Relaxed structures: ZnTlAlSe3Te

Biaxial strain was applied to ZnTlAlSe3Te in the (001) plane. Positive strain is tensile. Indices refer to the conventional cell of the ordered crystal (P1). On the tetragonal axes of the simpler crystal in which Se and Te aren't told apart, (001) is of the type {001}. The atoms and the rest of the lattice relaxed, so that the only stress is the imposed one.

ZnTlAlSe3Te (P1), relaxed in HSE06:
7
Lattice="-5.7168 0.0105 -0.0001 0.0846 -5.7413 0.0026 2.7231 2.7273 5.9779" pbc="T T T"
Al -2.713 -2.952 0.017
Zn -5.697 0.003 0.004
Se -4.006 -4.437 1.412
Se -1.514 -1.398 1.416
Tl 0.074 -2.949 2.933
Te -1.655 1.04 4.396
Se 1.542 -1.419 4.574

ZnTlAlSe3Te (P1), relaxed in B3LYP:
7
Lattice="-5.8201 0.02 0.0082 0.0954 -5.8453 0.0113 2.7592 2.763 6.1209" pbc="T T T"
Al -2.756 -3 0.027
Se -4.083 -4.481 1.431
Se -1.523 -1.443 1.425
Tl 0.07 -3.012 3.01
Te -1.672 1.063 4.534
Se 1.536 -1.469 4.729
Zn -3.036 2.773 6.128

ZnTlAlSe3Te (P1), -0.5% biaxial strain in the (001) plane, relaxed in HSE06:
7
Lattice="-5.6884 0.0098 0.0017 0.0835 -5.7128 0.0042 2.708 2.7123 6.0045" pbc="T T T"
Al -2.7 -2.936 0.018
Zn -5.668 0.001 0.006
Se -3.982 -4.42 1.422
Se -1.51 -1.386 1.424
Tl 0.072 -2.936 2.948
Te -1.654 1.029 4.415
Se 1.537 -1.411 4.596

ZnTlAlSe3Te (P1), -0.5% biaxial strain in the (001) plane, relaxed in PBEsol:
7
Lattice="-5.6025 0.0001 0.0027 0.0726 -5.6189 0.0024 2.6706 2.6741 5.9629" pbc="T T T"
Al -2.666 -2.89 0.02
Zn -5.581 -0.011 0.011
Se -3.89 -4.421 1.429
Se -1.531 -1.298 1.433
Tl 0.067 -2.888 2.926
Te -1.692 0.975 4.36
Se 1.574 -1.345 4.546

ZnTlAlSe3Te (P1), -0.5% biaxial strain in the (001) plane, relaxed in r2SCAN:
7
Lattice="-5.6745 0.0046 -0.0016 0.0781 -5.6924 -0.0006 2.7073 2.7102 6.0281" pbc="T T T"
Al -2.694 -2.93 0.017
Zn -5.655 -0.003 0.004
Se -3.97 -4.43 1.411
Se -1.518 -1.362 1.417
Tl 0.073 -2.921 2.954
Te -1.663 1.025 4.438
Se 1.552 -1.394 4.619

ZnTlAlSe3Te (P1), -0.5% biaxial strain in the (001) plane, relaxed in B3LYP:
7
Lattice="-5.7907 0.0192 0.01 0.0943 -5.8171 0.013 2.7436 2.7481 6.1461" pbc="T T T"
Al -2.743 -2.984 0.029
Zn -5.765 0.009 0.01
Se -4.058 -4.464 1.44
Se -1.519 -1.43 1.433
Tl 0.067 -2.999 3.024
Te -1.671 1.052 4.552
Se 1.531 -1.461 4.75

ZnTlAlSe3Te (P1), -1% biaxial strain in the (001) plane, relaxed in HSE06:
7
Lattice="-5.6598 0.0097 0.0039 0.083 -5.6841 0.0063 2.6921 2.6964 6.032" pbc="T T T"
Al -2.688 -2.92 0.02
Zn -5.638 0 0.009
Se -3.958 -4.402 1.433
Se -1.506 -1.373 1.433
Tl 0.07 -2.923 2.962
Te -1.652 1.018 4.435
Se 1.53 -1.404 4.62

ZnTlAlSe3Te (P1), -1% biaxial strain in the (001) plane, relaxed in PBEsol:
7
Lattice="-5.5744 0.0001 0.0062 0.0723 -5.5906 0.0056 2.6534 2.6572 5.9925" pbc="T T T"
Al -2.654 -2.873 0.023
Zn -5.551 -0.013 0.015
Se -3.865 -4.403 1.441
Se -1.526 -1.285 1.442
Tl 0.063 -2.877 2.942
Te -1.691 0.963 4.382
Se 1.565 -1.34 4.575

ZnTlAlSe3Te (P1), -1% biaxial strain in the (001) plane, relaxed in r2SCAN:
7
Lattice="-5.646 0.0046 0.0007 0.0777 -5.6638 0.0015 2.6913 2.6943 6.0567" pbc="T T T"
Al -2.681 -2.914 0.019
Zn -5.625 -0.005 0.007
Se -3.946 -4.412 1.421
Se -1.513 -1.349 1.426
Tl 0.071 -2.908 2.969
Te -1.661 1.015 4.459
Se 1.545 -1.387 4.645

ZnTlAlSe3Te (P1), -1% biaxial strain in the (001) plane, relaxed in B3LYP:
7
Lattice="-5.7616 0.0191 0.0114 0.0938 -5.7878 0.0141 2.7282 2.7329 6.1713" pbc="T T T"
Al -2.73 -2.969 0.03
Zn -5.735 0.008 0.012
Se -4.033 -4.447 1.449
Se -1.515 -1.417 1.441
Tl 0.066 -2.985 3.037
Te -1.669 1.042 4.57
Se 1.526 -1.452 4.771

ZnTlAlSe3Te (P1), -1.5% biaxial strain in the (001) plane, relaxed in HSE06:
7
Lattice="-5.6312 0.0097 0.0061 0.0826 -5.6554 0.0084 2.676 2.6803 6.0591" pbc="T T T"
Al -2.675 -2.904 0.022
Zn -5.608 -0.002 0.012
Se -3.933 -4.383 1.444
Se -1.501 -1.36 1.441
Tl 0.068 -2.91 2.977
Te -1.651 1.007 4.454
Se 1.523 -1.397 4.644

ZnTlAlSe3Te (P1), -1.5% biaxial strain in the (001) plane, relaxed in PBEsol:
7
Lattice="-5.5462 0.0001 0.0102 0.0719 -5.5624 0.0092 2.6357 2.6399 6.0225" pbc="T T T"
Al -2.642 -2.857 0.027
Zn -5.521 -0.015 0.02
Se -3.84 -4.384 1.455
Se -1.521 -1.272 1.452
Tl 0.06 -2.866 2.959
Te -1.691 0.951 4.404
Se 1.555 -1.335 4.605

ZnTlAlSe3Te (P1), -1.5% biaxial strain in the (001) plane, relaxed in r2SCAN:
7
Lattice="-5.6175 0.0046 0.0035 0.0774 -5.6352 0.004 2.6748 2.6781 6.0854" pbc="T T T"
Al -2.669 -2.898 0.022
Zn -5.595 -0.006 0.01
Se -3.922 -4.393 1.433
Se -1.508 -1.337 1.434
Tl 0.069 -2.896 2.985
Te -1.66 1.004 4.48
Se 1.537 -1.381 4.671

ZnTlAlSe3Te (P1), -1.5% biaxial strain in the (001) plane, relaxed in B3LYP:
7
Lattice="-5.7325 0.019 0.0132 0.0933 -5.7586 0.0156 2.7124 2.7173 6.2001" pbc="T T T"
Al -2.717 -2.951 0.032
Zn -5.704 0.007 0.014
Se -1.509 -1.403 1.449
Se -4.008 -4.428 1.459
Tl 0.063 -2.972 3.052
Te -1.668 1.03 4.59
Se 1.519 -1.445 4.797

ZnTlAlSe3Te (P1), -1.5% biaxial strain in the (001) plane, other dimensions held, relaxed in HSE06:
7
Lattice="-5.6313 0.0097 -0.0002 0.0826 -5.6554 0.0026 2.6828 2.6867 5.9773" pbc="T T T"
Al -2.674 -2.907 0.016
Zn -5.612 0 0.006
Se -3.927 -4.396 1.425
Se -1.512 -1.354 1.429
Tl 0.074 -2.904 2.931
Te -1.651 1.008 4.382
Se 1.54 -1.381 4.561

ZnTlAlSe3Te (P1), -1.5% biaxial strain in the (001) plane, other dimensions held, relaxed in PBEsol:
7
Lattice="-5.5462 0.0001 0 0.0719 -5.5624 0 2.6465 2.6498 5.9332" pbc="T T T"
Al -2.639 -2.861 0.017
Zn -5.526 -0.012 0.01
Se -3.835 -4.398 1.429
Se -1.534 -1.268 1.437
Tl 0.07 -2.856 2.906
Te -1.686 0.957 4.326
Se 1.576 -1.316 4.509

ZnTlAlSe3Te (P1), -1.5% biaxial strain in the (001) plane, other dimensions held, relaxed in r2SCAN:
7
Lattice="-5.6175 0.0046 -0.0037 0.0773 -5.6352 -0.0024 2.6824 2.685 5.9982" pbc="T T T"
Al -2.668 -2.9 0.015
Zn -5.599 -0.005 0.003
Se -3.916 -4.405 1.412
Se -1.519 -1.331 1.421
Tl 0.076 -2.889 2.936
Te -1.658 1.006 4.403
Se 1.555 -1.365 4.582

ZnTlAlSe3Te (P1), -1.5% biaxial strain in the (001) plane, other dimensions held, relaxed in B3LYP:
7
Lattice="-5.7325 0.019 0.0082 0.0933 -5.7586 0.0109 2.7178 2.7225 6.1214" pbc="T T T"
Al -2.717 -2.954 0.026
Zn -5.708 0.007 0.009
Se -4.004 -4.439 1.442
Se -1.52 -1.399 1.438
Tl 0.07 -2.966 3.01
Te -1.667 1.032 4.521
Se 1.535 -1.43 4.718
